Relaxed structures: C

A uniaxial stress strained pure C along [001]. Positive strain is tensile. The atoms and the rest of the lattice relaxed, so that the only stress is the imposed one.

C (Fd-3m), +1.5% uniaxial strain along [001], relaxed in PBE (VASP):
{"group": "I4_1/amd", "origin": 2, "cell": {"a": 2.523, "c": 3.627}, "sites": [["C", "4b", 0, 0.25, 0.375]]}

C (Fd-3m), +3% uniaxial strain along [001], relaxed in PBE (VASP):
{"group": "I4_1/amd", "origin": 2, "cell": {"a": 2.52, "c": 3.681}, "sites": [["C", "4b", 0, 0.25, 0.375]]}

C (Fd-3m), +4.5% uniaxial strain along [001], relaxed in PBE (VASP):
{"group": "I4_1/amd", "origin": 2, "cell": {"a": 2.518, "c": 3.734}, "sites": [["C", "4b", 0, 0.25, 0.375]]}

C (Fd-3m), +4.5% uniaxial strain along [001], other dimensions held, relaxed in PBE (VASP):
{"group": "I4_1/amd", "origin": 2, "cell": {"a": 2.527, "c": 3.734}, "sites": [["C", "4b", 0, 0.25, 0.375]]}
